Relaxed structures: Hf2ZrS2Se4

Biaxial strain was applied to a sheet of Hf2ZrS2Se4 in its plane. Positive strain is tensile. Only the atoms relaxed in the strained cells.

A sheet of Hf2ZrS2Se4, relaxed in PBE:
9
Lattice="9.8911 0.0006 0 -0.7081 3.6746 0 0 0 16.2724" pbc="T T F"
Se 8.474 1.633 6.545
Se 4.934 2.856 6.514
S 2.136 0.412 6.73
Zr 0.025 0.005 8.129
Hf 6.325 1.219 8.134
Hf 2.827 2.45 8.128
S 4.238 0.817 9.526
Se 7.035 3.261 9.714
Se 0.736 2.047 9.754

A sheet of Hf2ZrS2Se4, -2% biaxial strain in its plane, relaxed in PBE:
9
Lattice="9.6934 0.0006 0 -0.694 3.6011 0 0 0 16.2724" pbc="T T F"
Se 8.312 1.602 6.513
Se 4.834 2.799 6.479
S 2.089 0.403 6.698
Zr 0.02 0.004 8.14
Hf 6.201 1.195 8.124
Hf 2.77 2.401 8.127
S 4.156 0.801 9.556
Se 6.889 3.195 9.746
Se 0.725 2.007 9.791

A sheet of Hf2ZrS2Se4, -1% biaxial strain in its plane, relaxed in PBE:
9
Lattice="9.7923 0.0006 0 -0.701 3.6378 0 0 0 16.2724" pbc="T T F"
Se 8.393 1.617 6.529
Se 4.884 2.828 6.496
S 2.113 0.407 6.714
Zr 0.023 0.004 8.135
Hf 6.263 1.207 8.129
Hf 2.798 2.426 8.128
S 4.197 0.809 9.541
Se 6.962 3.228 9.73
Se 0.731 2.027 9.773

A sheet of Hf2ZrS2Se4, +1% biaxial strain in its plane, relaxed in PBE:
9
Lattice="9.9902 0.0006 0 -0.7152 3.7113 0 0 0 16.2724" pbc="T T F"
Se 4.984 2.885 6.532
Se 8.556 1.649 6.561
S 2.16 0.416 6.746
Zr 0.028 0.005 8.123
Hf 6.386 1.231 8.139
Hf 2.856 2.475 8.129
S 4.28 0.825 9.511
Se 0.742 2.068 9.736
Se 7.108 3.294 9.698

A sheet of Hf2ZrS2Se4, +2% biaxial strain in its plane, relaxed in PBE:
9
Lattice="10.0891 0.0006 0 -0.7223 3.7481 0 0 0 16.2724" pbc="T T F"
Se 8.638 1.665 6.578
Se 5.034 2.914 6.551
S 2.184 0.421 6.762
Zr 0.031 0.006 8.117
Hf 6.447 1.242 8.145
Hf 2.884 2.499 8.129
S 4.32 0.833 9.496
Se 0.749 2.088 9.717
Se 7.181 3.327 9.681
